Cs4Cu4TeSe3 (Cm)

Cs4Cu4TeSe3 was derived from CsCuSe (Cmcm) by replacing 25% of the Se by Te in an ordered pattern.

Method
HSE06: hybrid DFT (our DFT code), gave the structure
r2SCAN: meta-GGA DFT (our DFT code), relaxed for itself
MACE-MPA-0: machine-learned potential, relaxed for itself

Computing times, on virtual CPUs of a shared AMD EPYC server
Method | k-points | One run
HSE06 (our DFT code) | 2×2×2 | 58 s on 2 CPUs
r2SCAN (our DFT code) | 4×4×4 | 98 s on 2 CPUs
MS-B86bl (VASP) | 4×4×4 | not given
DD-PBE0 (our DFT code) | 2×2×2 | 52 s on 2 CPUs
MACE-MPA-0 | n/a | under 1 s on 1 CPU
One run is the wall time to compute the 12-atom cell from scratch, at fixed geometry with those k-points, plus any analysis of its bands, orbitals and charges, which differs between methods. One run of DD-PBE0 (our DFT code) leaves out the run for its permittivity. Semilocal runs correct the energies, forces and stresses of HSE06 (our DFT code) for a coarse k-mesh, and a single run's time leaves them out.

Spin-orbit coupling is left out of the properties listed below, though the crystal holds Te. The HSE06 k-mesh is coarse, which can put its gap about 0.05 eV off.

Properties
Method | Band gap (eV) | Formation energy (eV/atom) | Volume per atom (Å³) | Bulk modulus (GPa)
HSE06 | 2.72 | −0.846 | 39.40 | n/a
r2SCAN | 1.80 | −0.818 | 38.24 | n/a
MACE-MPA-0 | n/a | −0.706 | 39.11 | 12

In HSE06 the gap is direct in this ordered cell. The hybrid DD-PBE0 in our DFT code disagrees on the band gap, giving 3.42 eV.

Stability
At 0 K, HSE06 finds no imaginary vibration at the zone centre, though PBEsol in our DFT code finds a vibration that is very soft or unstable. Its HSE06 energy of mixing from CsCuSe and CsCuTe in the Cmcm structure is +4 meV/atom.

Structure
{"space_group": "Cm (No. 8)", "abc_angstrom": [11.236, 10.627, 8.401], "angles": [90, 109.52, 90], "sites": [["Cu", "4b", 0.3707, 0.373, 0.991], ["Cu", "4b", 0.3761, 0.1248, 0.9968], ["Te", "2a", 0.9369, 0, 0.2496], ["Se", "2a", 0.4332, 0, 0.2313], ["Se", "4b", 0.315, 0.2468, 0.7588], ["Cs", "2a", 0.0589, 0, 0.7329], ["Cs", "2a", 0.5501, 0, 0.7021], ["Cs", "4b", 0.1986, 0.2501, 0.2954]]}